Relaxed structures: InGa3S4

Biaxial strain was applied to InGa3S4 in the (0001) plane. Positive strain is tensile. The atoms and the rest of the lattice relaxed, so that the only stress is the imposed one.

InGa3S4 (P3m1), relaxed in r2SCAN+rVV10 (VASP):
{"group": "P3m1", "cell": {"a": 3.645, "c": 15.755}, "sites": [["Ga", "1b", "1/3", "2/3", 0.3392], ["Ga", "1c", "2/3", "1/3", 0.6706], ["Ga", "1c", "2/3", "1/3", 0.8254], ["In", "1b", "1/3", "2/3", 0.1732], ["S", "1b", "1/3", "2/3", 0.6043], ["S", "1b", "1/3", "2/3", 0.8913], ["S", "1c", "2/3", "1/3", 0.0904], ["S", "1c", "2/3", "1/3", 0.4055]]}

InGa3S4 (P3m1), -1% biaxial strain in the (0001) plane, relaxed in r2SCAN+D3(BJ) (VASP):
{"group": "P3m1", "cell": {"a": 3.606, "c": 15.847}, "sites": [["Ga", "1b", "1/3", "2/3", 0.3381], ["Ga", "1c", "2/3", "1/3", 0.6717], ["Ga", "1c", "2/3", "1/3", 0.8254], ["In", "1b", "1/3", "2/3", 0.1734], ["S", "1b", "1/3", "2/3", 0.6048], ["S", "1b", "1/3", "2/3", 0.8918], ["S", "1c", "2/3", "1/3", 0.09], ["S", "1c", "2/3", "1/3", 0.4049]]}

InGa3S4 (P3m1), -1% biaxial strain in the (0001) plane, relaxed in rev-vdW-DF2 (VASP):
{"group": "P3m1", "cell": {"a": 3.631, "c": 15.853}, "sites": [["Ga", "1b", "1/3", "2/3", 0.3384], ["Ga", "1c", "2/3", "1/3", 0.6713], ["Ga", "1c", "2/3", "1/3", 0.8261], ["In", "1b", "1/3", "2/3", 0.1726], ["S", "1b", "1/3", "2/3", 0.6031], ["S", "1b", "1/3", "2/3", 0.8938], ["S", "1c", "2/3", "1/3", 0.0881], ["S", "1c", "2/3", "1/3", 0.4066]]}

InGa3S4 (P3m1), -1% biaxial strain in the (0001) plane, relaxed in r2SCAN+rVV10 (VASP):
{"group": "P3m1", "cell": {"a": 3.608, "c": 15.86}, "sites": [["Ga", "1b", "1/3", "2/3", 0.339], ["Ga", "1c", "2/3", "1/3", 0.6708], ["Ga", "1c", "2/3", "1/3", 0.8245], ["In", "1b", "1/3", "2/3", 0.1742], ["S", "1b", "1/3", "2/3", 0.6038], ["S", "1b", "1/3", "2/3", 0.8911], ["S", "1c", "2/3", "1/3", 0.0906], ["S", "1c", "2/3", "1/3", 0.4059]]}

InGa3S4 (P3m1), +1% biaxial strain in the (0001) plane, relaxed in r2SCAN+D3(BJ) (VASP):
{"group": "P3m1", "cell": {"a": 3.679, "c": 15.672}, "sites": [["Ga", "1b", "1/3", "2/3", 0.3386], ["Ga", "1c", "2/3", "1/3", 0.6713], ["Ga", "1c", "2/3", "1/3", 0.8268], ["In", "1b", "1/3", "2/3", 0.1717], ["S", "1b", "1/3", "2/3", 0.6058], ["S", "1b", "1/3", "2/3", 0.8916], ["S", "1c", "2/3", "1/3", 0.0901], ["S", "1c", "2/3", "1/3", 0.404]]}

InGa3S4 (P3m1), +1% biaxial strain in the (0001) plane, relaxed in rev-vdW-DF2 (VASP):
{"group": "P3m1", "cell": {"a": 3.704, "c": 15.68}, "sites": [["Ga", "1b", "1/3", "2/3", 0.3392], ["Ga", "1c", "2/3", "1/3", 0.6704], ["Ga", "1c", "2/3", "1/3", 0.8271], ["In", "1b", "1/3", "2/3", 0.1714], ["S", "1b", "1/3", "2/3", 0.6037], ["S", "1b", "1/3", "2/3", 0.8934], ["S", "1c", "2/3", "1/3", 0.0886], ["S", "1c", "2/3", "1/3", 0.4061]]}

InGa3S4 (P3m1), +1% biaxial strain in the (0001) plane, relaxed in r2SCAN+rVV10 (VASP):
{"group": "P3m1", "cell": {"a": 3.681, "c": 15.664}, "sites": [["Ga", "1b", "1/3", "2/3", 0.3393], ["Ga", "1c", "2/3", "1/3", 0.6706], ["Ga", "1c", "2/3", "1/3", 0.8262], ["In", "1b", "1/3", "2/3", 0.1722], ["S", "1b", "1/3", "2/3", 0.605], ["S", "1b", "1/3", "2/3", 0.8914], ["S", "1c", "2/3", "1/3", 0.0904], ["S", "1c", "2/3", "1/3", 0.4049]]}

InGa3S4 (P3m1), +2% biaxial strain in the (0001) plane, relaxed in r2SCAN+D3(BJ) (VASP):
{"group": "P3m1", "cell": {"a": 3.715, "c": 15.571}, "sites": [["Ga", "1b", "1/3", "2/3", 0.3396], ["Ga", "1c", "2/3", "1/3", 0.6702], ["Ga", "1c", "2/3", "1/3", 0.8268], ["In", "1b", "1/3", "2/3", 0.1716], ["S", "1b", "1/3", "2/3", 0.6055], ["S", "1b", "1/3", "2/3", 0.891], ["S", "1c", "2/3", "1/3", 0.0908], ["S", "1c", "2/3", "1/3", 0.4044]]}

InGa3S4 (P3m1), +2% biaxial strain in the (0001) plane, relaxed in rev-vdW-DF2 (VASP):
{"group": "P3m1", "cell": {"a": 3.741, "c": 15.591}, "sites": [["Ga", "1b", "1/3", "2/3", 0.3397], ["Ga", "1c", "2/3", "1/3", 0.67], ["Ga", "1c", "2/3", "1/3", 0.8276], ["In", "1b", "1/3", "2/3", 0.1707], ["S", "1b", "1/3", "2/3", 0.604], ["S", "1b", "1/3", "2/3", 0.8932], ["S", "1c", "2/3", "1/3", 0.0889], ["S", "1c", "2/3", "1/3", 0.4059]]}

InGa3S4 (P3m1), +2% biaxial strain in the (0001) plane, relaxed in r2SCAN+rVV10 (VASP):
{"group": "P3m1", "cell": {"a": 3.717, "c": 15.574}, "sites": [["Ga", "1b", "1/3", "2/3", 0.3397], ["Ga", "1c", "2/3", "1/3", 0.6701], ["Ga", "1c", "2/3", "1/3", 0.8268], ["In", "1b", "1/3", "2/3", 0.1716], ["S", "1b", "1/3", "2/3", 0.6053], ["S", "1b", "1/3", "2/3", 0.8912], ["S", "1c", "2/3", "1/3", 0.0907], ["S", "1c", "2/3", "1/3", 0.4047]]}

InGa3S4 (P3m1), +2% biaxial strain in the (0001) plane, other dimensions held, relaxed in r2SCAN+D3(BJ) (VASP):
{"group": "P3m1", "cell": {"a": 3.715, "c": 15.77}, "sites": [["Ga", "1b", "1/3", "2/3", 0.3381], ["Ga", "1c", "2/3", "1/3", 0.6716], ["Ga", "1c", "2/3", "1/3", 0.8264], ["In", "1b", "1/3", "2/3", 0.1719], ["S", "1b", "1/3", "2/3", 0.6075], ["S", "1b", "1/3", "2/3", 0.89], ["S", "1c", "2/3", "1/3", 0.0921], ["S", "1c", "2/3", "1/3", 0.4023]]}

InGa3S4 (P3m1), +2% biaxial strain in the (0001) plane, other dimensions held, relaxed in rev-vdW-DF2 (VASP):
{"group": "P3m1", "cell": {"a": 3.741, "c": 15.761}, "sites": [["Ga", "1b", "1/3", "2/3", 0.3389], ["Ga", "1c", "2/3", "1/3", 0.6706], ["Ga", "1c", "2/3", "1/3", 0.8269], ["In", "1b", "1/3", "2/3", 0.1715], ["S", "1b", "1/3", "2/3", 0.6052], ["S", "1b", "1/3", "2/3", 0.8919], ["S", "1c", "2/3", "1/3", 0.0904], ["S", "1c", "2/3", "1/3", 0.4046]]}

InGa3S4 (P3m1), +2% biaxial strain in the (0001) plane, other dimensions held, relaxed in r2SCAN+rVV10 (VASP):
{"group": "P3m1", "cell": {"a": 3.717, "c": 15.757}, "sites": [["Ga", "1b", "1/3", "2/3", 0.3388], ["Ga", "1c", "2/3", "1/3", 0.6708], ["Ga", "1c", "2/3", "1/3", 0.8259], ["In", "1b", "1/3", "2/3", 0.1724], ["S", "1b", "1/3", "2/3", 0.6065], ["S", "1b", "1/3", "2/3", 0.8899], ["S", "1c", "2/3", "1/3", 0.0923], ["S", "1c", "2/3", "1/3", 0.4033]]}
